Relaxed structures: CaCN2

Biaxial strain was applied to CaCN2 in the (0001) plane. Positive strain is tensile. The atoms and the rest of the lattice relaxed, so that the only stress is the imposed one.

CaCN2 (R-3m), -1% biaxial strain in the (0001) plane, relaxed in PBEsol (VASP):
{"group": "C2/m", "cell": {"a": 6.28, "b": 3.626, "c": 5.377, "beta": 112.89}, "sites": [["C", "2a", 0, 0, 0], ["Ca", "2d", 0, 0.5, 0.5], ["N", "4i", 0.0831, 0, 0.2491]]}

CaCN2 (R-3m), -1% biaxial strain in the (0001) plane, relaxed in r2SCAN (VASP):
{"group": "C2/m", "cell": {"a": 6.322, "b": 3.649, "c": 5.399, "beta": 113.08}, "sites": [["C", "2a", 0, 0, 0], ["Ca", "2d", 0, 0.5, 0.5], ["N", "4i", 0.0821, 0, 0.2475]]}

CaCN2 (R-3m), -0.5% biaxial strain in the (0001) plane, relaxed in PBEsol (VASP):
{"group": "C2/m", "cell": {"a": 6.312, "b": 3.645, "c": 5.369, "beta": 113.05}, "sites": [["C", "2a", 0, 0, 0], ["Ca", "2d", 0, 0.5, 0.5], ["N", "4i", 0.0834, 0, 0.2499]]}

CaCN2 (R-3m), -0.5% biaxial strain in the (0001) plane, relaxed in r2SCAN (VASP):
{"group": "C2/m", "cell": {"a": 6.354, "b": 3.667, "c": 5.392, "beta": 113.27}, "sites": [["C", "2a", 0, 0, 0], ["Ca", "2d", 0, 0.5, 0.5], ["N", "4i", 0.0822, 0, 0.2482]]}

CaCN2 (R-3m), +0.5% biaxial strain in the (0001) plane, relaxed in PBEsol (VASP):
{"group": "C2/m", "cell": {"a": 6.375, "b": 3.681, "c": 5.353, "beta": 113.38}, "sites": [["C", "2a", 0, 0, 0], ["Ca", "2d", 0, 0.5, 0.5], ["N", "4i", 0.0838, 0, 0.2514]]}

CaCN2 (R-3m), +0.5% biaxial strain in the (0001) plane, relaxed in r2SCAN (VASP):
{"group": "C2/m", "cell": {"a": 6.418, "b": 3.704, "c": 5.378, "beta": 113.6}, "sites": [["C", "2a", 0, 0, 0], ["Ca", "2d", 0, 0.5, 0.5], ["N", "4i", 0.0826, 0, 0.2496]]}

CaCN2 (R-3m), +1% biaxial strain in the (0001) plane, relaxed in PBEsol (VASP):
{"group": "C2/m", "cell": {"a": 6.407, "b": 3.7, "c": 5.345, "beta": 113.54}, "sites": [["C", "2a", 0, 0, 0], ["Ca", "2d", 0, 0.5, 0.5], ["N", "4i", 0.084, 0, 0.2521]]}

CaCN2 (R-3m), +1% biaxial strain in the (0001) plane, relaxed in PBE (GPAW):
{"group": "R-3m", "cell": {"a": 3.761, "c": 14.779}, "sites": [["C", "3a", 0, 0, 0], ["Ca", "3b", 0, 0, 0.5], ["N", "6c", 0, 0, 0.0837]]}

CaCN2 (R-3m), +1% biaxial strain in the (0001) plane, relaxed in r2SCAN (VASP):
{"group": "C2/m", "cell": {"a": 6.45, "b": 3.722, "c": 5.37, "beta": 113.74}, "sites": [["C", "2a", 0, 0, 0], ["Ca", "2d", 0, 0.5, 0.5], ["N", "4i", 0.0829, 0, 0.2503]]}

CaCN2 (R-3m), +1% biaxial strain in the (0001) plane, other dimensions held, relaxed in PBEsol (VASP):
{"group": "C2/m", "cell": {"a": 6.407, "b": 3.7, "c": 5.37, "beta": 113.44}, "sites": [["C", "2a", 0, 0, 0], ["Ca", "2d", 0, 0.5, 0.5], ["N", "4i", 0.0836, 0, 0.2509]]}

CaCN2 (R-3m), +1% biaxial strain in the (0001) plane, other dimensions held, relaxed in r2SCAN (VASP):
{"group": "C2/m", "cell": {"a": 6.45, "b": 3.722, "c": 5.39, "beta": 113.56}, "sites": [["C", "2a", 0, 0, 0], ["Ca", "2d", 0, 0.5, 0.5], ["N", "4i", 0.0829, 0, 0.2492]]}
